Relaxed structures: Cd4SnS5

Films of Cd4SnS5 were cut with (001), (100) or (110) faces. Each has the bulk's composition, and bare surfaces. Indices refer to the conventional cell of the ordered crystal (I4/mmm). On the cubic axes of the simpler crystal in which Cd and Sn aren't told apart, (001) is of the type {100}, (100) is of the type {110} and (110) is of the type {100}. The in-plane lattice was held at the bulk's, and all atoms relaxed.

The (001) surface of Cd4SnS5 (I4/mmm), 13.6 Å film, relaxed in r2SCAN:
10
Lattice="3.9181 0 0 0 3.9181 0 0 0 23.9565" pbc="T T F"
S 0 0 6.407
Cd 1.959 1.959 6.54
Cd 0 0 9.077
S 1.959 1.959 9.174
S 0 0 11.978
Sn 1.959 1.959 11.978
S 1.959 1.959 14.782
Cd 0 0 14.88
Cd 1.959 1.959 17.417
S 0 0 17.549

The (001) surface of Cd4SnS5 (I4/mmm), 13.6 Å film, relaxed in PBEsol:
10
Lattice="3.8706 0 0 0 3.8706 0 0 0 23.9565" pbc="T T F"
S 0 0 6.464
Cd 1.935 1.935 6.584
Cd 0 0 9.095
S 1.935 1.935 9.225
S 0 0 11.978
Sn 1.935 1.935 11.978
S 1.935 1.935 14.731
Cd 0 0 14.862
Cd 1.935 1.935 17.373
S 0 0 17.493

The (100) surface of Cd4SnS5 (I4/mmm), 7.7 Å film, relaxed in r2SCAN:
40
Lattice="27.4573 0 0 0 3.9181 0 0 0 18.8058" pbc="T T F"
Sn 13.729 1.959 5.786
S 10.636 1.959 6.157
S 16.822 1.959 6.157
S 5.349 1.959 6.519
S 22.109 1.959 6.519
Cd 8.092 1.959 6.744
Cd 19.366 1.959 6.744
S 0 1.959 6.825
Cd 2.811 1.959 7.113
Cd 24.646 1.959 7.113
S 13.729 0 7.519
Cd 10.868 0 7.769
Cd 16.589 0 7.769
Cd 5.496 0 8.238
Cd 21.962 0 8.238
S 8.154 0 8.409
S 19.303 0 8.409
Sn 0 0 8.645
S 2.816 0 8.773
S 24.641 0 8.773
S 10.913 1.959 10.033
S 16.545 1.959 10.033
Sn 13.729 1.959 10.161
S 5.574 1.959 10.397
S 21.883 1.959 10.397
Cd 8.233 1.959 10.568
Cd 19.224 1.959 10.568
Cd 2.86 1.959 11.036
Cd 24.597 1.959 11.036
S 0 1.959 11.287
Cd 10.917 0 11.693
Cd 16.54 0 11.693
S 13.729 0 11.981
Cd 5.637 0 12.062
Cd 21.82 0 12.062
S 8.38 0 12.287
S 19.077 0 12.287
S 3.093 0 12.649
S 24.364 0 12.649
Sn 0 0 13.019

The (100) surface of Cd4SnS5 (I4/mmm), 7.7 Å film, relaxed in PBEsol:
40
Lattice="27.2185 0 0 0 3.8706 0 0 0 18.8058" pbc="T T F"
Sn 13.609 1.935 5.886
S 10.573 1.935 6.196
S 16.645 1.935 6.196
S 5.275 1.935 6.56
S 21.944 1.935 6.56
Cd 8.034 1.935 6.767
Cd 19.184 1.935 6.767
S 0 1.935 6.861
Cd 2.751 1.935 7.143
Cd 24.467 1.935 7.143
S 13.609 0 7.649
Cd 10.779 0 7.82
Cd 16.44 0 7.82
Cd 5.436 0 8.254
Cd 21.782 0 8.254
S 8.073 0 8.419
S 19.146 0 8.419
Sn 0 0 8.708
S 2.791 0 8.824
S 24.427 0 8.824
S 10.818 1.935 9.982
S 16.4 1.935 9.982
Sn 13.609 1.935 10.098
S 5.537 1.935 10.386
S 21.682 1.935 10.386
Cd 8.173 1.935 10.552
Cd 19.045 1.935 10.552
Cd 2.83 1.935 10.985
Cd 24.388 1.935 10.985
S 0 1.935 11.157
Cd 10.858 0 11.662
Cd 16.36 0 11.662
S 13.609 0 11.945
Cd 5.575 0 12.038
Cd 21.644 0 12.038
S 8.335 0 12.246
S 18.884 0 12.246
S 3.036 0 12.61
S 24.182 0 12.61
Sn 0 0 12.92

The (110) surface of Cd4SnS5 (I4/mmm), 10.9 Å film, relaxed in r2SCAN:
40
Lattice="14.0054 -0.0096 0 -1.0924 5.4322 0 0 0 21.2106" pbc="T T F"
Sn -0.546 2.716 6.094
S 10.613 2.134 6.446
S 2.3 3.288 6.446
S 0 0 6.541
S 5.402 1.086 6.468
S 7.511 4.336 6.468
Cd 8.029 1.615 6.649
Cd 4.884 3.808 6.649
Cd 2.78 0.559 6.671
Cd 10.133 4.864 6.671
S -0.546 2.716 8.695
Cd 10.734 2.158 9.123
Cd 2.179 3.264 9.123
Sn 0 0 9.169
Cd 5.421 1.09 9.178
Cd 7.492 4.333 9.178
S 2.771 0.557 9.308
S 8.068 1.622 9.29
S 4.845 3.8 9.29
S 10.142 4.865 9.308
S 5.391 1.084 11.92
S 10.689 2.149 11.903
S 2.224 3.273 11.903
S 7.522 4.339 11.92
Cd 8.038 1.616 12.032
Sn -0.546 2.716 12.042
Cd 4.875 3.806 12.032
Cd 2.726 0.548 12.088
Cd 10.188 4.875 12.088
S 0 0 12.516
Cd 10.68 2.148 14.54
Cd 2.233 3.275 14.54
Cd 5.43 1.092 14.562
Cd 7.483 4.331 14.562
S 8.057 1.62 14.743
S -0.546 2.716 14.669
S 4.856 3.802 14.743
S 2.846 0.572 14.764
S 10.067 4.85 14.764
Sn 0 0 15.117

The (110) surface of Cd4SnS5 (I4/mmm), 10.9 Å film, relaxed in PBEsol:
40
Lattice="13.8817 -0.0003 0 -1.0791 5.3664 0 0 0 21.2106" pbc="T T F"
Sn -0.54 2.683 6.283
S 0 0 6.502
S 5.36 1.078 6.519
S 10.551 2.122 6.514
S 2.252 3.244 6.514
S 7.442 4.288 6.519
Cd 2.741 0.551 6.689
Cd 7.964 1.602 6.698
Cd 4.838 3.765 6.698
Cd 10.062 4.815 6.689
S -0.54 2.683 9.007
Sn 0 0 9.14
Cd 5.369 1.08 9.182
Cd 10.613 2.134 9.161
Cd 2.19 3.232 9.161
Cd 7.434 4.287 9.182
S 2.707 0.544 9.332
S 8 1.609 9.331
S 4.803 3.758 9.331
S 10.096 4.822 9.332
S 5.343 1.074 11.88
S 10.636 2.139 11.879
S 2.167 3.227 11.879
S 7.46 4.292 11.88
Cd 2.73 0.549 12.049
Cd 7.973 1.603 12.029
Cd 4.829 3.763 12.029
Cd 10.073 4.817 12.049
Sn -0.54 2.683 12.071
S 0 0 12.204
Cd 5.378 1.081 14.513
Cd 10.601 2.132 14.522
Cd 2.201 3.234 14.522
Cd 7.425 4.285 14.513
S 2.791 0.561 14.697
S 7.982 1.605 14.691
S -0.54 2.683 14.709
S 4.821 3.761 14.691
S 10.011 4.805 14.697
Sn 0 0 14.928
